Relaxed structures from a DFT study of Co on As's site in As2Se3 (C2/m)

They can include metastable forms and reference structures, such as a clean host or a free molecule. Learned potentials proposed many of the starting structures, and made any amorphous part.

A periodic cell (As19CoSe30), relaxed in r2SCAN+rVV10 with forces of up to 0.14 eV/Å left:
50
Lattice="-0.8078 0 9.4708 6.8407 -9.333 0.0162 6.8407 9.333 0.0162" pbc="T T T"
Se 5.017 -5.508 0.242
Se 5.018 5.517 0.241
Se 4.995 -1.83 0.289
Se 11.87 0.003 0.295
Se 4.997 1.839 0.285
As 9.41 -3.75 1.327
As 9.509 0.004 1.299
As 9.409 3.758 1.327
As 2.663 -1.803 1.478
As 2.663 1.809 1.479
Se 7.097 0.003 2.618
Se 7.132 -3.781 2.683
Se 7.129 3.788 2.682
Se 7.332 -7.715 3.15
Se 3.513 0.002 3.137
Se 3.516 -3.745 3.16
Se 10.254 -1.844 3.187
Se 10.251 1.851 3.187
Se 3.518 3.75 3.161
Se 7.33 7.722 3.152
As 8.014 -1.876 4.02
As 8.011 1.882 4.017
As 8.203 -5.655 4.258
As 8.2 5.663 4.259
Co 1.659 0.004 4.465
As 4.873 -1.842 5.293
As 4.869 1.849 5.293
As 4.793 -5.599 5.37
As 11.631 0.003 5.387
As 4.789 5.605 5.369
Se 2.482 -1.721 5.942
Se 2.481 1.728 5.945
Se 9.4 -3.684 6.262
Se 9.417 0.004 6.321
Se 9.404 3.691 6.265
Se 5.791 -7.463 6.728
Se 5.731 -3.659 6.689
Se 5.768 0.003 6.702
Se 5.729 3.666 6.688
Se 5.789 7.471 6.727
As 3.243 -3.768 8.245
As 10.157 -1.841 8.165
As 10.158 1.846 8.166
As 3.245 3.77 8.249
As 3.282 0.002 8.313
Se 7.828 -1.862 9.145
Se 7.83 1.867 9.144
Se 7.779 -5.557 9.226
Se 7.779 5.56 9.222
Se 0.967 0.003 9.268

A periodic cell (As19CoSe30, net moment 2 μB), relaxed in r2SCAN+rVV10:
50
Lattice="-0.8078 0 9.4708 6.8407 -9.333 0.0162 6.8407 9.333 0.0162" pbc="T T T"
Se 5.022 -5.511 0.242
Se 5.023 5.521 0.242
Se 4.962 -1.853 0.272
Se 11.89 0.003 0.276
Se 4.963 1.86 0.271
As 9.433 -3.744 1.319
As 9.532 0.004 1.326
As 9.431 3.752 1.321
As 2.676 -1.786 1.471
As 2.676 1.792 1.474
Se 7.137 0.003 2.617
Se 7.138 -3.761 2.688
Se 7.135 3.768 2.688
Se 3.63 0.002 3.044
Se 7.277 -7.683 3.124
Se 7.276 7.693 3.129
Se 3.506 -3.736 3.166
Se 10.295 -1.853 3.184
Se 10.293 1.86 3.184
Se 3.509 3.742 3.167
As 8.056 -1.866 4.027
As 8.054 1.873 4.027
As 8.172 -5.646 4.229
As 8.172 5.653 4.232
Co 1.66 0.004 4.433
As 4.801 -1.849 5.305
As 4.795 1.855 5.305
As 4.792 -5.607 5.376
As 11.651 0.003 5.412
As 4.788 5.613 5.374
Se 2.445 -1.744 6.018
Se 2.442 1.751 6.021
Se 9.402 -3.685 6.262
Se 9.429 0.004 6.333
Se 9.404 3.691 6.263
Se 5.717 -3.667 6.679
Se 5.736 0.003 6.682
Se 5.714 3.672 6.676
Se 5.791 -7.461 6.762
Se 5.79 7.467 6.761
As 3.231 -3.773 8.225
As 10.169 -1.84 8.17
As 10.169 1.845 8.172
As 3.232 3.776 8.229
As 3.285 0.002 8.278
Se 7.787 -5.557 9.229
Se 7.833 -1.843 9.174
Se 7.833 1.848 9.173
Se 7.786 5.56 9.226
Se 0.981 0.004 9.264

A periodic cell (As19CoSe30, net moment 4 μB), relaxed in r2SCAN+rVV10 with forces of up to 0.11 eV/Å left:
50
Lattice="-0.8078 0 9.4708 6.8407 -9.333 0.0162 6.8407 9.333 0.0162" pbc="T T T"
Se 5.032 -5.512 0.282
Se 4.938 -1.863 0.265
Se 11.917 0.005 0.317
Se 4.94 1.869 0.264
Se 5.034 5.521 0.281
As 9.501 -3.737 1.326
As 9.579 0.003 1.324
As 9.497 3.745 1.328
As 2.622 -1.823 1.4
As 2.625 1.831 1.399
Se 7.118 -3.715 2.688
Se 7.139 0.002 2.662
Se 7.115 3.721 2.688
Se 7.19 -7.567 3.004
Se 3.555 0.005 3.023
Se 7.187 7.576 3.01
Se 3.444 -3.727 3.171
Se 10.328 -1.871 3.209
Se 10.324 1.876 3.208
Se 3.446 3.733 3.17
As 8.081 -1.855 4.049
As 8.078 1.861 4.048
As 8.06 -5.592 4.124
As 8.058 5.6 4.126
Co 1.577 0.005 4.28
As 4.814 -5.586 5.407
As 4.79 -1.849 5.379
As 11.654 0.005 5.407
As 4.79 1.854 5.379
As 4.815 5.592 5.407
Se 2.474 -1.79 6.122
Se 2.475 1.798 6.124
Se 9.427 -3.686 6.286
Se 9.449 0.003 6.346
Se 9.426 3.692 6.285
Se 5.814 -7.452 6.749
Se 5.813 7.46 6.749
Se 5.752 -3.663 6.762
Se 5.726 0.002 6.755
Se 5.751 3.669 6.762
As 3.283 -3.753 8.194
As 10.215 -1.858 8.183
As 3.238 0.001 8.193
As 10.215 1.865 8.184
As 3.286 3.756 8.193
Se 7.816 -5.549 9.216
Se 7.883 -1.843 9.184
Se 0.936 0.004 9.211
Se 7.883 1.845 9.184
Se 7.814 5.553 9.215

A periodic cell (As19CoSe30, charge +2, net moment 2 μB), relaxed in r2SCAN+rVV10 with forces of up to 0.16 eV/Å left:
50
Lattice="-0.8078 0 9.4708 6.8407 -9.333 0.0162 6.8407 9.333 0.0162" pbc="T T T"
Se 5.019 -5.527 0.256
Se 4.969 -1.822 0.254
Se 11.846 0.004 0.299
Se 4.972 1.829 0.251
Se 5.024 5.535 0.252
As 9.49 0.004 1.313
As 9.457 -3.728 1.355
As 2.681 -1.838 1.368
As 2.684 1.846 1.369
As 9.451 3.735 1.353
Se 7.055 0.001 2.61
Se 7.119 -3.799 2.681
Se 7.111 3.805 2.68
Se 7.352 -7.745 3.141
Se 3.495 -3.725 3.133
Se 3.508 0.001 3.087
Se 3.501 3.731 3.137
Se 7.348 7.751 3.143
Se 10.214 -1.863 3.203
Se 10.207 1.873 3.2
As 7.97 -1.868 4.023
As 7.963 1.874 4.02
As 8.171 -5.627 4.198
As 8.165 5.632 4.196
Co 1.706 0.003 4.429
As 4.806 -5.619 5.392
As 4.893 -1.832 5.356
As 11.643 0.004 5.412
As 4.89 1.837 5.355
As 4.803 5.628 5.389
Se 2.516 -1.706 5.971
Se 2.516 1.712 5.975
Se 9.408 -3.706 6.283
Se 9.414 0.005 6.333
Se 9.408 3.713 6.283
Se 5.714 -3.68 6.741
Se 5.712 3.685 6.739
Se 5.794 -7.463 6.761
Se 5.772 0.001 6.78
Se 5.793 7.472 6.758
As 3.264 -3.808 8.205
As 10.163 -1.829 8.169
As 3.291 0.002 8.201
As 10.163 1.835 8.17
As 3.27 3.811 8.204
Se 7.828 -1.857 9.184
Se 0.985 0.006 9.222
Se 7.827 1.859 9.181
Se 7.784 5.592 9.25
Se 7.787 -5.587 9.259

A periodic cell (As19CoSe30, charge +4), relaxed in r2SCAN+rVV10 with forces of up to 0.18 eV/Å left:
50
Lattice="-0.8078 0 9.4708 6.8407 -9.333 0.0162 6.8407 9.333 0.0162" pbc="T T T"
Se 4.936 -1.814 0.224
Se 4.943 1.822 0.227
Se 5.009 -5.527 0.26
Se 11.833 0.005 0.294
Se 5.014 5.533 0.253
As 2.661 -1.856 1.337
As 9.477 0 1.343
As 2.666 1.859 1.343
As 9.452 -3.722 1.361
As 9.448 3.726 1.353
Se 7.047 0.001 2.606
Se 7.111 -3.794 2.681
Se 7.1 3.799 2.676
Se 3.486 -0.003 3.008
Se 7.375 -7.753 3.119
Se 3.461 -3.71 3.1
Se 3.467 3.713 3.108
Se 7.366 7.755 3.122
Se 10.188 -1.87 3.193
Se 10.183 1.882 3.183
As 7.941 -1.866 4.034
As 7.936 1.873 4.028
As 8.145 -5.613 4.184
As 8.138 5.614 4.178
Co 1.742 -0.001 4.391
As 4.862 -5.617 5.441
As 4.937 -1.828 5.403
As 4.933 1.83 5.404
As 4.856 5.626 5.439
As 11.693 0.004 5.453
Se 2.545 -1.704 5.952
Se 2.541 1.706 5.953
Se 9.437 -3.71 6.264
Se 9.44 0.006 6.341
Se 9.437 3.717 6.259
Se 5.809 -7.464 6.82
Se 5.707 -3.676 6.822
Se 5.702 3.68 6.822
Se 5.806 7.474 6.82
Se 5.764 -0.002 6.853
As 3.274 0.005 8.146
As 3.262 -3.823 8.188
As 10.166 -1.827 8.178
As 10.166 1.83 8.174
As 3.268 3.822 8.187
Se 7.821 -1.862 9.214
Se 0.967 0.008 9.223
Se 7.825 1.856 9.212
Se 7.752 -5.588 9.288
Se 7.755 5.589 9.268

A periodic cell (As19CoSe30, charge -2), relaxed in r2SCAN+rVV10 with forces of up to 0.11 eV/Å left:
50
Lattice="-0.8078 0 9.4708 6.8407 -9.333 0.0162 6.8407 9.333 0.0162" pbc="T T T"
Se 4.98 -5.449 0.338
Se 4.928 -1.828 0.26
Se 11.825 0.002 0.318
Se 4.929 1.831 0.256
Se 4.981 5.453 0.341
As 9.478 -3.672 1.314
As 9.512 0.003 1.296
As 9.473 3.678 1.314
As 2.63 -1.789 1.517
As 2.626 1.792 1.52
Se 7.069 -3.735 2.748
Se 7.026 0.001 2.657
Se 7.066 3.739 2.744
Se 7.248 -7.637 3.092
Se 3.457 0.001 3.144
Se 7.246 7.642 3.096
Se 3.454 -3.762 3.241
Se 10.242 -1.807 3.165
Se 10.239 1.811 3.167
Se 3.455 3.764 3.244
As 7.998 -1.85 4.042
As 7.994 1.856 4.039
As 8.108 -5.578 4.244
As 8.109 5.585 4.245
Co 1.464 0.002 4.544
As 4.708 -1.864 5.277
As 12.931 0.001 5.31
As 4.704 1.869 5.277
As 4.871 -5.661 5.425
As 4.866 5.663 5.422
Se 2.349 -1.727 6.009
Se 2.349 1.729 6.015
Se 9.43 -3.623 6.216
Se 9.434 3.627 6.218
Se 9.512 0.002 6.369
Se 5.686 -3.657 6.681
Se 5.612 0 6.697
Se 5.684 3.661 6.678
Se 5.95 -7.383 6.901
Se 5.95 7.386 6.896
As 10.109 -1.711 8.011
As 10.11 1.715 8.015
As 3.188 -3.771 8.304
As 3.205 0 8.252
As 3.19 3.769 8.309
Se 7.826 -1.879 9.13
Se 7.825 1.881 9.129
Se 7.748 -5.53 9.25
Se 7.746 5.529 9.245
Se 0.887 0.001 9.33

A periodic cell (As19CoSe30, charge -4), relaxed in r2SCAN+rVV10 with forces of up to 0.13 eV/Å left:
50
Lattice="-0.8078 0 9.4708 6.8407 -9.333 0.0162 6.8407 9.333 0.0162" pbc="T T T"
Se 5.053 -1.799 0.112
Se 5.053 1.807 0.112
Se 5.035 -5.419 0.301
Se 11.866 0.005 0.282
Se 5.034 5.416 0.301
As 2.466 -1.913 1.307
As 2.454 1.918 1.312
As 9.456 -3.69 1.373
As 9.521 0.017 1.381
As 9.446 3.704 1.375
Se 7.061 -0.002 2.664
Se 7.096 -3.687 2.764
Se 7.086 3.692 2.757
Se 7.25 -7.603 3.107
Se 7.266 7.615 3.095
Se 10.246 -1.809 3.166
Se 10.232 1.813 3.168
Se 3.524 -3.761 3.261
Se 3.528 3.757 3.267
Se 3.573 0.016 3.396
As 7.954 -1.88 4.082
As 7.926 1.884 4.083
As 8.216 -5.705 4.41
As 8.222 5.708 4.397
Co 1.381 0.006 4.543
As 4.603 -1.708 4.912
As 4.62 1.769 4.926
As 12.833 0.001 5.288
As 4.942 -5.654 5.409
As 4.917 5.656 5.394
Se 2.27 -1.721 5.967
Se 2.26 1.733 5.978
Se 9.425 -3.629 6.238
Se 9.433 3.629 6.237
Se 5.535 0.01 6.507
Se 9.364 0 6.462
Se 5.718 -3.804 6.728
Se 5.7 3.79 6.704
Se 5.929 -7.425 6.873
Se 5.938 7.412 6.86
As 10.126 -1.714 8.044
As 10.129 1.724 8.039
As 3.49 -3.802 8.148
As 3.413 0.007 8.177
As 3.474 3.797 8.154
Se 7.821 -1.938 9.197
Se 7.815 1.936 9.202
Se 7.711 5.669 9.35
Se 7.708 -5.671 9.354
Se 0.804 0.002 9.355

A periodic cell (As19CoSe30, charge -4, net moment 4 μB), relaxed in r2SCAN+rVV10:
50
Lattice="-0.8078 0 9.4708 6.8407 -9.333 0.0162 6.8407 9.333 0.0162" pbc="T T T"
Se 4.973 -1.821 0.233
Se 4.981 1.821 0.224
Se 5.049 -5.47 0.341
Se 11.864 -0.003 0.305
Se 5.047 5.468 0.355
As 9.56 -3.682 1.321
As 9.557 0.005 1.31
As 9.561 3.695 1.305
As 2.575 -1.89 1.394
As 2.544 1.894 1.398
Se 7.073 0.001 2.726
Se 7.054 -3.659 2.751
Se 7.059 3.675 2.762
Se 7.12 -7.495 2.859
Se 7.132 7.52 2.92
Se 3.403 -3.763 3.249
Se 10.313 -1.833 3.17
Se 10.315 1.834 3.166
Se 3.379 3.754 3.249
Se 3.499 -0.007 3.338
As 7.953 -5.602 4.125
As 8.068 -1.864 4.067
As 8.071 1.868 4.06
As 7.991 5.606 4.152
Co 1.344 -0.002 4.424
As 4.611 -1.749 5.13
As 4.603 1.811 5.21
As 12.756 0.024 5.278
As 4.938 -5.603 5.494
As 4.918 5.62 5.485
Se 2.42 -1.825 6.139
Se 9.44 -3.664 6.242
Se 2.376 1.818 6.163
Se 9.45 3.665 6.248
Se 9.438 0.003 6.407
Se 5.633 0.015 6.571
Se 5.708 -3.666 6.737
Se 5.707 3.662 6.731
Se 5.94 7.43 6.844
Se 5.945 -7.433 6.862
As 10.15 -1.727 7.988
As 10.151 1.732 7.993
As 3.391 -3.737 8.194
As 3.262 0.004 8.159
As 3.371 3.733 8.232
Se 7.854 -1.895 9.172
Se 7.85 1.893 9.175
Se 7.809 -5.624 9.3
Se 0.9 -0.008 9.271
Se 7.818 5.628 9.289

A periodic cell (As19CoSe30, charge -3, net moment 1 μB), relaxed in r2SCAN+rVV10:
50
Lattice="-0.8078 0 9.4708 6.8407 -9.333 0.0162 6.8407 9.333 0.0162" pbc="T T T"
Se 4.928 -1.823 0.274
Se 11.846 0.005 0.327
Se 4.93 1.825 0.272
Se 4.992 -5.449 0.363
Se 4.999 5.458 0.369
As 9.503 -3.684 1.3
As 9.541 0.003 1.31
As 9.491 3.689 1.302
As 2.591 -1.794 1.535
As 2.594 1.8 1.533
Se 7.037 -0.002 2.674
Se 7.051 3.693 2.75
Se 7.055 -3.695 2.753
Se 7.174 -7.528 2.991
Se 7.166 7.525 2.982
Se 3.393 0.004 3.149
Se 3.423 -3.751 3.24
Se 10.264 -1.819 3.177
Se 10.26 1.822 3.179
Se 3.429 3.752 3.243
As 8.017 1.849 4.049
As 8.023 -1.847 4.051
As 8.055 -5.575 4.194
As 8.05 5.584 4.194
Co 1.387 0.004 4.499
As 12.916 0.002 5.265
As 4.693 -1.881 5.364
As 4.694 1.889 5.371
As 4.898 -5.658 5.45
As 4.906 5.662 5.453
Se 2.385 -1.798 6.105
Se 2.394 1.812 6.123
Se 9.466 -3.633 6.224
Se 9.459 3.637 6.223
Se 9.513 0.001 6.391
Se 5.726 -3.68 6.735
Se 5.634 -0.002 6.733
Se 5.736 3.688 6.739
Se 5.952 -7.396 6.887
Se 5.957 7.404 6.888
As 10.137 -1.721 8.013
As 10.134 1.727 8.015
As 3.214 -3.745 8.3
As 3.189 0.001 8.262
As 3.222 3.748 8.3
Se 7.855 -1.869 9.138
Se 7.85 1.868 9.138
Se 7.769 -5.515 9.217
Se 7.761 5.518 9.22
Se 0.876 0.003 9.325

A periodic cell (As19CoSe30, charge -3, net moment 3 μB), relaxed in r2SCAN+rVV10 with forces of up to 0.19 eV/Å left:
50
Lattice="-0.8078 0 9.4708 6.8407 -9.333 0.0162 6.8407 9.333 0.0162" pbc="T T T"
Se 4.868 -1.831 0.315
Se 11.875 0.003 0.298
Se 4.869 1.836 0.317
Se 4.992 -5.479 0.371
Se 4.993 5.482 0.373
As 9.522 -3.676 1.304
As 9.568 0.002 1.287
As 9.52 3.68 1.309
As 2.564 -1.81 1.5
As 2.564 1.813 1.501
Se 7.026 -3.673 2.739
Se 7.071 0 2.67
Se 7.023 3.676 2.735
Se 7.062 -7.506 2.965
Se 7.062 7.508 2.965
Se 3.442 0.002 3.066
Se 3.369 -3.722 3.225
Se 10.299 -1.847 3.176
Se 10.3 1.846 3.182
Se 3.365 3.723 3.225
As 8.057 -1.845 4.035
As 8.053 1.849 4.031
As 7.965 -5.573 4.133
As 7.969 5.577 4.131
Co 1.449 0.002 4.479
As 12.857 0.003 5.248
As 4.731 -1.844 5.426
As 4.732 1.849 5.428
As 4.903 -5.61 5.453
As 4.908 5.615 5.452
Se 9.471 -3.664 6.228
Se 2.432 -1.816 6.162
Se 2.432 1.822 6.167
Se 9.468 3.669 6.231
Se 9.541 0.001 6.369
Se 5.939 -7.388 6.829
Se 5.74 -3.654 6.772
Se 5.685 0.001 6.804
Se 5.743 3.658 6.772
Se 5.938 7.39 6.83
As 10.157 -1.723 7.993
As 10.158 1.727 7.993
As 3.141 0.002 8.239
As 3.22 -3.752 8.299
As 3.22 3.752 8.3
Se 7.87 -1.847 9.146
Se 7.872 1.851 9.147
Se 7.77 -5.499 9.189
Se 7.77 5.501 9.192
Se 0.859 -0.001 9.251

A periodic cell (As19CoSe30, charge -1, net moment 1 μB), relaxed in r2SCAN+rVV10 with forces of up to 0.17 eV/Å left:
50
Lattice="-0.8078 0 9.4708 6.8407 -9.333 0.0162 6.8407 9.333 0.0162" pbc="T T T"
Se 5.029 -5.499 0.246
Se 5.029 5.508 0.245
Se 4.946 -1.85 0.278
Se 11.908 0.003 0.277
Se 4.945 1.859 0.276
As 9.414 -3.756 1.296
As 9.551 0.004 1.339
As 9.414 3.765 1.297
As 2.642 -1.762 1.529
As 2.642 1.768 1.53
Se 7.162 0.005 2.635
Se 7.154 -3.748 2.696
Se 7.153 3.757 2.696
Se 3.607 0.004 2.998
Se 7.287 -7.687 3.156
Se 3.516 -3.722 3.152
Se 10.332 -1.863 3.186
Se 10.331 1.871 3.187
Se 3.517 3.728 3.152
Se 7.286 7.694 3.155
As 8.094 -1.872 4.038
As 8.092 1.88 4.038
As 8.193 -5.675 4.257
As 8.191 5.683 4.258
Co 1.645 0.003 4.522
As 4.817 -1.848 5.326
As 4.812 1.857 5.325
As 4.809 -5.602 5.37
As 11.661 0.004 5.392
As 4.806 5.61 5.37
Se 2.446 -1.728 6.003
Se 2.444 1.737 6.006
Se 9.423 -3.681 6.242
Se 9.426 3.69 6.244
Se 9.452 0.005 6.328
Se 5.808 -7.457 6.749
Se 5.725 -3.657 6.691
Se 5.729 0.004 6.706
Se 5.723 3.665 6.689
Se 5.807 7.465 6.747
As 3.223 -3.751 8.25
As 10.189 -1.856 8.174
As 10.189 1.861 8.174
As 3.228 0.002 8.315
As 3.221 3.754 8.251
Se 7.764 -5.516 9.189
Se 7.851 -1.818 9.171
Se 7.852 1.826 9.169
Se 7.765 5.522 9.187
Se 0.939 0.002 9.264

A periodic cell (As19CoSe30, charge -1, net moment 3 μB), relaxed in r2SCAN+rVV10 with forces of up to 0.13 eV/Å left:
50
Lattice="-0.8078 0 9.4708 6.8407 -9.333 0.0162 6.8407 9.333 0.0162" pbc="T T T"
Se 5.024 -5.513 0.271
Se 4.949 -1.859 0.279
Se 11.93 0.003 0.314
Se 4.949 1.865 0.277
Se 5.024 5.523 0.27
As 9.488 -3.756 1.307
As 9.6 0.005 1.32
As 9.486 3.762 1.312
As 2.645 -1.778 1.456
As 2.644 1.785 1.457
Se 7.112 -3.719 2.688
Se 7.163 0.003 2.662
Se 7.112 3.726 2.691
Se 7.145 -7.553 2.988
Se 7.145 7.559 2.99
Se 3.592 0.005 3.064
Se 3.449 -3.722 3.191
Se 10.335 -1.862 3.209
Se 10.336 1.867 3.212
Se 3.449 3.728 3.191
As 8.093 -1.865 4.047
As 8.092 1.872 4.047
As 8.05 -5.61 4.13
As 8.052 5.62 4.136
Co 1.516 0.003 4.289
As 4.814 -5.579 5.398
As 4.764 -1.867 5.367
As 11.649 0.003 5.409
As 4.763 1.873 5.366
As 4.812 5.585 5.396
Se 2.467 -1.799 6.142
Se 2.469 1.806 6.147
Se 9.432 -3.683 6.283
Se 9.444 0.005 6.335
Se 9.433 3.688 6.284
Se 5.815 -7.455 6.746
Se 5.764 -3.669 6.732
Se 5.724 0.002 6.708
Se 5.763 3.676 6.729
Se 5.816 7.461 6.745
As 3.27 -3.731 8.194
As 10.22 -1.862 8.173
As 3.252 0.003 8.221
As 10.219 1.868 8.177
As 3.27 3.733 8.194
Se 7.822 -5.534 9.198
Se 7.891 -1.84 9.181
Se 0.959 0.002 9.22
Se 7.889 1.845 9.18
Se 7.822 5.538 9.201

A periodic cell (As19CoSe30, charge +1, net moment 1 μB), relaxed in r2SCAN+rVV10 with forces of up to 0.19 eV/Å left:
50
Lattice="-0.8078 0 9.4708 6.8407 -9.333 0.0162 6.8407 9.333 0.0162" pbc="T T T"
Se 5.03 -5.519 0.256
Se 4.996 -1.832 0.271
Se 11.863 0.004 0.312
Se 4.995 1.84 0.271
Se 5.032 5.53 0.257
As 9.449 -3.734 1.349
As 9.5 0.005 1.314
As 9.446 3.744 1.348
As 2.689 -1.831 1.406
As 2.69 1.84 1.406
Se 7.071 0.002 2.608
Se 7.135 -3.794 2.689
Se 7.133 3.802 2.688
Se 7.352 -7.733 3.15
Se 3.505 0.005 3.109
Se 3.519 -3.747 3.162
Se 10.23 -1.854 3.203
Se 10.227 1.86 3.202
Se 3.522 3.754 3.16
Se 7.347 7.741 3.151
As 7.985 -1.866 4.021
As 7.983 1.873 4.02
As 8.202 -5.644 4.238
As 8.196 5.651 4.236
Co 1.68 0.005 4.449
As 4.867 -1.837 5.322
As 4.867 1.846 5.32
As 4.798 -5.622 5.38
As 11.644 0.003 5.414
As 4.795 5.628 5.381
Se 2.498 -1.713 5.973
Se 2.501 1.723 5.975
Se 9.406 -3.693 6.289
Se 9.418 0.003 6.343
Se 9.408 3.699 6.286
Se 5.711 -3.68 6.705
Se 5.773 0.003 6.726
Se 5.709 3.687 6.707
Se 5.799 -7.467 6.758
Se 5.797 7.475 6.758
As 3.256 -3.8 8.219
As 10.168 -1.831 8.181
As 10.168 1.84 8.181
As 3.262 3.806 8.22
As 3.323 0.001 8.264
Se 7.793 -5.569 9.242
Se 7.831 -1.857 9.173
Se 7.832 1.862 9.172
Se 7.79 5.572 9.235
Se 1 0.006 9.267

A periodic cell (As19CoSe30, charge +1, net moment 3 μB), relaxed in r2SCAN+rVV10 with forces of up to 0.10 eV/Å left:
50
Lattice="-0.8078 0 9.4708 6.8407 -9.333 0.0162 6.8407 9.333 0.0162" pbc="T T T"
Se 5.022 -5.514 0.249
Se 5.024 5.523 0.248
Se 4.941 -1.844 0.259
Se 11.878 0.004 0.271
Se 4.944 1.85 0.257
As 9.454 -3.734 1.339
As 9.518 0.003 1.324
As 9.45 3.741 1.34
As 2.655 -1.811 1.426
As 2.657 1.818 1.429
Se 7.126 0.002 2.63
Se 7.13 -3.764 2.69
Se 7.126 3.77 2.69
Se 3.607 0.003 3.024
Se 7.294 -7.692 3.113
Se 3.492 -3.719 3.142
Se 3.494 3.726 3.144
Se 7.291 7.702 3.118
Se 10.285 -1.862 3.188
Se 10.281 1.869 3.188
As 8.046 -1.866 4.038
As 8.042 1.873 4.038
As 8.156 -5.627 4.196
As 8.155 5.635 4.199
Co 1.703 0.004 4.41
As 4.829 -1.83 5.349
As 4.826 1.835 5.347
As 4.801 -5.609 5.39
As 11.652 0.004 5.411
As 4.798 5.615 5.389
Se 2.46 -1.727 6.005
Se 2.46 1.733 6.009
Se 9.408 -3.697 6.265
Se 9.428 0.004 6.333
Se 9.408 3.703 6.264
Se 5.719 -3.662 6.718
Se 5.716 3.666 6.717
Se 5.794 -7.454 6.761
Se 5.742 0.002 6.751
Se 5.793 7.462 6.76
As 3.251 -3.78 8.214
As 10.172 -1.838 8.167
As 3.257 0.002 8.233
As 10.171 1.844 8.169
As 3.253 3.784 8.216
Se 7.835 -1.851 9.182
Se 0.962 0.005 9.229
Se 7.835 1.854 9.18
Se 7.788 -5.582 9.258
Se 7.787 5.586 9.254

A periodic cell (As19CoSe30, charge +1, net moment 5 μB), relaxed in r2SCAN+rVV10 with forces of up to 0.17 eV/Å left:
50
Lattice="-0.8078 0 9.4708 6.8407 -9.333 0.0162 6.8407 9.333 0.0162" pbc="T T T"
Se 4.94 -1.862 0.242
Se 4.941 1.872 0.244
Se 5.025 -5.514 0.258
Se 11.895 0.003 0.313
Se 5.028 5.523 0.256
As 9.493 -3.744 1.34
As 9.537 0.003 1.322
As 9.492 3.749 1.341
As 2.632 -1.825 1.416
As 2.633 1.832 1.416
Se 7.137 0.001 2.63
Se 7.12 -3.721 2.69
Se 7.116 3.728 2.694
Se 7.196 -7.567 3.032
Se 3.594 0.004 3.015
Se 7.194 7.574 3.037
Se 3.467 -3.745 3.171
Se 10.313 -1.849 3.181
Se 10.311 1.855 3.181
Se 3.468 3.751 3.171
As 8.061 -1.852 4.04
As 8.059 1.857 4.039
As 8.088 -5.579 4.152
As 8.088 5.585 4.154
Co 1.593 0.003 4.275
As 4.821 -5.594 5.399
As 4.827 -1.85 5.373
As 11.659 0.005 5.419
As 4.823 1.858 5.371
As 4.817 5.601 5.397
Se 2.508 -1.791 6.095
Se 2.505 1.8 6.096
Se 9.419 -3.652 6.277
Se 9.42 3.658 6.274
Se 9.438 0.002 6.352
Se 5.803 -7.456 6.766
Se 5.75 -3.687 6.769
Se 5.721 0.004 6.769
Se 5.747 3.694 6.767
Se 5.799 7.464 6.764
As 3.268 -3.739 8.186
As 10.194 -1.851 8.188
As 3.241 0.003 8.201
As 10.196 1.857 8.189
As 3.272 3.744 8.186
Se 7.798 -5.577 9.234
Se 7.864 -1.863 9.184
Se 0.948 0.002 9.243
Se 7.864 1.866 9.184
Se 7.798 5.579 9.232

A periodic cell (As19CoSe30, charge +3, net moment 1 μB), relaxed in r2SCAN+rVV10 with forces of up to 0.17 eV/Å left:
50
Lattice="-0.8078 0 9.4708 6.8407 -9.333 0.0162 6.8407 9.333 0.0162" pbc="T T T"
Se 4.962 -1.829 0.242
Se 4.957 1.822 0.24
Se 5.017 -5.529 0.25
Se 11.845 0.005 0.304
Se 5.022 5.53 0.26
As 2.669 -1.851 1.345
As 9.482 0.007 1.326
As 2.672 1.855 1.345
As 9.455 -3.723 1.353
As 9.455 3.732 1.35
Se 7.045 0.003 2.599
Se 7.117 -3.798 2.686
Se 7.11 3.808 2.676
Se 3.486 0.016 3.025
Se 7.37 -7.743 3.121
Se 3.485 -3.724 3.124
Se 3.493 3.732 3.121
Se 7.353 7.759 3.138
Se 10.199 -1.872 3.195
Se 10.191 1.873 3.198
As 7.95 -1.862 4.023
As 7.944 1.872 4.018
As 8.175 -5.62 4.19
As 8.159 5.625 4.186
Co 1.725 0.01 4.401
As 4.828 -5.624 5.406
As 4.912 -1.83 5.373
As 11.669 0 5.439
As 4.908 1.838 5.376
As 4.824 5.628 5.417
Se 2.529 -1.698 5.957
Se 2.53 1.711 5.966
Se 9.417 -3.706 6.283
Se 9.425 -0.005 6.341
Se 9.422 3.706 6.272
Se 5.802 -7.464 6.788
Se 5.712 -3.685 6.768
Se 5.767 0 6.809
Se 5.699 3.685 6.785
Se 5.802 7.471 6.793
As 3.264 -3.817 8.188
As 10.172 -1.82 8.181
As 3.298 -0.005 8.18
As 10.169 1.832 8.173
As 3.268 3.825 8.191
Se 7.824 -1.858 9.195
Se 0.976 0.019 9.228
Se 7.828 1.863 9.193
Se 7.773 5.572 9.242
Se 7.766 -5.577 9.258

A periodic cell (As19CoSe30), relaxed in r2SCAN+rVV10:
50
Lattice="-0.8078 0 9.4708 6.8407 -9.333 0.0162 6.8407 9.333 0.0162" pbc="T T T"
Se 4.977 -1.684 0.128
Se 4.98 1.685 0.13
Se 5.037 -5.565 0.344
Se 11.867 0 0.348
Se 5.041 5.565 0.342
As 9.574 -3.747 1.317
As 2.741 -1.819 1.263
As 9.561 0.003 1.346
As 2.743 1.819 1.264
As 9.57 3.749 1.32
Se 7.059 -7.462 2.698
Se 7.043 -3.759 2.729
Se 7.05 -0.002 2.737
Se 7.037 3.757 2.727
Se 7.057 7.464 2.698
Se 3.432 -0.004 3.237
Se 3.462 -3.723 3.279
Se 10.265 -1.879 3.258
Se 10.263 1.877 3.255
Se 3.466 3.719 3.285
As 1.167 0 4.024
As 8.046 -5.641 4.093
As 8.011 -1.894 4.08
As 8.007 1.892 4.077
As 8.043 5.638 4.089
As 4.791 -5.6 5.393
As 4.818 -1.903 5.353
As 4.818 1.898 5.352
As 4.786 5.6 5.388
As 11.646 0 5.452
Se 9.411 -3.734 6.334
Se 9.414 3.734 6.335
Se 2.659 -1.724 6.443
Se 9.431 -0.001 6.385
Se 2.657 1.723 6.442
Se 5.81 -3.725 6.74
Se 5.809 3.723 6.734
Se 5.783 -7.459 6.777
Se 5.782 7.46 6.773
Se 5.494 -0.004 6.884
Co 3.384 0.002 8.013
As 3.381 -3.709 8.161
As 10.206 -1.876 8.198
As 10.205 1.873 8.198
As 3.383 3.706 8.158
Se 1.242 -0.001 9.094
Se 7.896 -5.629 9.18
Se 7.883 -1.885 9.223
Se 7.881 1.88 9.22
Se 7.893 5.624 9.178
